Ca2CoBiO6 (C2/m)

This crystal was built from Ca2FeBiO6 (C2/m) by replacing Fe by Co.

Method
VASP relaxed the cell in r2SCAN, with PBE PAW potentials (O, Ca_sv, Co, Bi_d), a 520 eV cutoff, Gaussian smearing of 0.1 eV. That geometry also served for the hybrid HSE06 (VASP). A copy was also relaxed with PBEsol (VASP) and the machine-learned potential PET-OMat-S.

Computing times, on virtual CPUs of a shared Intel Xeon server
Method | k-points | One run
r2SCAN (VASP) | 7×7×6 | not given
r2SCAN (GPAW) | 7×7×6 | 5.8 min on 8 CPUs
PBEsol (VASP) | 7×7×6 | not given
MS-B86bl (VASP) | 7×7×6 | not given
HSE06 (VASP) | 6×6×6 | not given
PET-OMat-S | n/a | under 1 s on 1 CPU
One run is the wall time to compute the 10-atom cell from scratch, at fixed geometry with those k-points, plus any analysis of its bands, orbitals and charges, which differs between methods. HSE06 (VASP) takes its exact exchange from every second k-point along each axis.

A machine-learned potential finds that this structure, once disturbed, distorts and gains at least 26 meV per atom. The properties listed below are for a state with no moment on Co. Spin-orbit coupling is left out of the properties listed below, though the crystal holds Bi.

Structure
data_Ca2CoBiO6
_symmetry_space_group_name_H-M 'C2/m'
_symmetry_Int_Tables_number 12
_cell_length_a 9.418
_cell_length_b 5.496
_cell_length_c 5.573
_cell_angle_alpha 90
_cell_angle_beta 124.28
_cell_angle_gamma 90
loop_
_atom_site_label
_atom_site_fract_x
_atom_site_fract_y
_atom_site_fract_z
O1 0.2643 0 0.1596
O2 0.0609 0.2592 0.3247
Ca1 0.2445 0 0.7251
Co1 0 0.5 0.5
Bi1 0 0 0

Stability
At 0 K, PET-OMat-S finds it unstable against strain.

Properties
Property | r2SCAN | HSE06 | PBEsol | PET-OMat-S
Band gap (eV) | 0.58 | 2.10 | 0.16 | n/a
Formation energy (eV/atom) | −1.974 | n/a | −1.848 | n/a
Volume per atom (Å³) | 11.92 | n/a | 11.88 | 12.75

In r2SCAN the gap is nearly direct; the valence edge is mainly Co d and O p; the conduction edge is mainly Co d and O p. In GPAW, r2SCAN gives a band gap of 0.66 eV. PBEsol+DMFT in the program w2dynamics has no result, as its moments came out too far above those with which the cell was relaxed.